Relaxed structures: HfTaSe2Te2

Sheets with different numbers of (001) layers were taken from layered HfTaSe2Te2, stacked as in the bulk. Indices refer to the conventional cell of the ordered crystal (Pm). On the hexagonal axes of the simpler crystal in which Hf and Ta aren't told apart, (001) is of the type {0001}. Each sheet stands free in vacuum, and its atoms and in-plane lattice relaxed.

A sheet of HfTaSe2Te2 (Pm), 1 layer, relaxed in PBE+D3(BJ) (VASP):
6
Lattice="3.6651 0 0 0 6.3612 0 0 0 16.4751" pbc="T T F"
Se 0 2.176 6.535
Se 1.833 5.254 6.504
Hf 0 6.357 8.041
Ta 1.833 3.172 8.104
Te 1.833 1.079 9.977
Te 0 4.227 9.961

A sheet of HfTaSe2Te2 (Pm), 2 layers, relaxed in PBE+D3(BJ) (VASP):
12
Lattice="3.6562 0 0 0 6.3442 0 0 0 22.8489" pbc="T T F"
Se 0 2.171 6.517
Se 1.828 5.239 6.487
Hf 0 0.002 8.031
Ta 1.828 3.168 8.099
Te 0 4.22 9.949
Te 1.828 1.078 9.963
Se 0 2.157 12.917
Se 1.828 5.235 12.888
Hf 0 6.336 14.436
Ta 1.828 3.163 14.484
Te 0 4.208 16.349
Te 1.828 1.074 16.367
